K3NiSn4 (Pmmn)

The starting structure is that of Rb3AuSn4 (Pmmn), with Au replaced by Ni, and Rb replaced by K.

Method
VASP relaxed the atoms and the lattice in PBE, with PBE PAW potentials (K_sv, Ni_pv, Sn_d), a 520 eV cutoff, Gaussian smearing of 0.1 eV and 4×2×4 k-points along the computed cell's own vectors. The spins are collinear and spin–orbit coupling is left out, so no moment has an orbital part. An atom's moment is the part within a sphere round it, so the atoms' moments needn't add up to the cell's.

Computing times, on virtual CPUs of a shared server
Method | k-points | Work | Runs | Total CPU time
PBE (VASP) | 4×2×4 | 1 cell of 16 atoms, relaxed | 7 | 7.3 h
A total includes any relaxation, mostly from another method's geometry, and further runs for band edges, spin states, other properties or references, whose cells and meshes can differ.

The PBE formation energy is against the pure elements, each relaxed by the same method, and has no fitted corrections. In a test on known compounds, such values lay typically 0.05 eV per atom from measured enthalpies, and over 0.18 in one case of ten. It doesn't show whether the crystal is stable against other compounds.

Structure
The crystal is orthorhombic, Pmmn (No. 59, origin choice 1), with a = 7.069 Å, b = 13.137 Å, c = 6.122 Å. These and the sites are of the conventional cell, and the computed one has 16 atoms.

Element | Site | Position | Spin moment in PBE (μB)
K | 2a | 0, 0, 0.5346 | 0.00
K | 4e | 0, 0.2404, 0.1553 | 0.00
Ni | 2b | 0, 1/2, 0.3184 | 0.00
Sn | 4e | 0, 0.3798, 0.6483 | 0.00
Sn | 4f | 0.2801, 0, 0.0218 | 0.00

Results
Net spin moment of the 16-atom cell: PBE gives 0.00 μB
Formation energy: PBE gives −0.194 eV/atom
Volume: PBE gives 35.54 Å³ per atom

In PBE the state given has no atom with a moment of 0.1 μB or more, and no gap or one of under 0.1 eV. Its spins started with sizes of 1.5 μB on Ni. The crystal was first relaxed from a start with parallel spins, and one other pattern of signs was then tried at that geometry. That ended with much the same moments as the first. An order that wasn't tried may lie lower. The relaxation kept the symmetry of the atoms and their starting spins. Any distortions of under 0.02 Å were then averaged out.